Computed properties of Pt3VSe2Te6 (P3m1)

This crystal was modelled from W3MoSe2Te6 (P3m1) by replacing W by Pt, then replacing Mo by V.

Structure relaxed by r2SCAN+rVV10 in our DFT code. Relaxed separately: rVV10 (our DFT code).

Computing times, on virtual CPUs of a shared AMD EPYC server
Method | k-points | One run
r2SCAN+rVV10 (our DFT code) | 10×10×1 | 79 s on 2 CPUs
rVV10 (our DFT code) | 10×10×1 | 1.7 min on 1 CPU
r2SCAN+SOC (VASP) | 10×10×1 | not given
PBEsol+DMFT (w2dynamics) | 10×10×2 | not given
One run is the wall time to compute the 12-atom cell from scratch, at fixed geometry with those k-points, plus any analysis of its bands, orbitals and charges, which differs between methods. DMFT's k-points and times are for primitive cells, which can have fewer atoms, and one run covers its bands and all the iterations of its loop.

A machine-learned potential finds that this structure, once disturbed, distorts and gains at least 14 meV per atom. r2SCAN+rVV10 tends to overstate a metal's moments. The density of states is a broadened average over interpolated bands, and can be 20% or more from the value at the Fermi level itself. Bulk Pt3VSe2Te6 was computed with parallel spins. At its relaxed geometry under rVV10, the lower of two antiparallel starts ends within 15 meV per magnetic atom, so the true order is left open.

Formation energy (eV/atom): r2SCAN+rVV10 gives −0.149, rVV10 gives −0.070
Spin moment per atom (μB): r2SCAN+rVV10 gives 0.13, rVV10 gives 0.12
Volume per atom (Å³): r2SCAN+rVV10 gives 24.78, rVV10 gives 25.97
Density of states within 0.4 eV of E_F (states/eV per atom): r2SCAN+rVV10 gives 0.50, rVV10 gives 0.64

It has no band gap in r2SCAN+rVV10, and the states at the Fermi level are mainly Te p, V d and Pt d. The hybrid HSE06 in our DFT code has no result, as its electronic state failed the program's own checks. The hybrid HSE06 in the program VASP has no result, as it failed a test of convergence. Dynamical mean-field theory (PBEsol+DMFT in w2dynamics; U = 4.9 eV and J = 0.64 eV on V d; a static U of 3 eV on Se p and 2 eV on Te p) describes the paramagnet at 600 K. Such results depend on U and J, and some true Mott insulators stay metals. The paramagnet is a metal whose quasiparticles are damped, so its mass enhancement is rough. It has a mass enhancement of 1.4 and unscreened d moments of up to 1.0 μB.

At 0 K, r2SCAN+rVV10 finds a vibration that is very soft or unstable.

The crystal is trigonal (P3m1). Its primitive cell in extended XYZ format, in Å:
12
Lattice="3.2623 1.8835 0 -3.2623 1.8835 0 0 0 24.1967" pbc="T T T"
Se -1.087 1.884 10.836
Se -1.087 1.884 13.597
V -1.087 1.884 6.189
Te 0 0 4.526
Te 0 0 7.848
Te 0 0 16.396
Te 0 0 19.614
Te -1.087 1.884 1.443
Te -1.087 1.884 22.438
Pt 0 0 24.04
Pt 0 0 12.214
Pt -1.087 1.884 18.007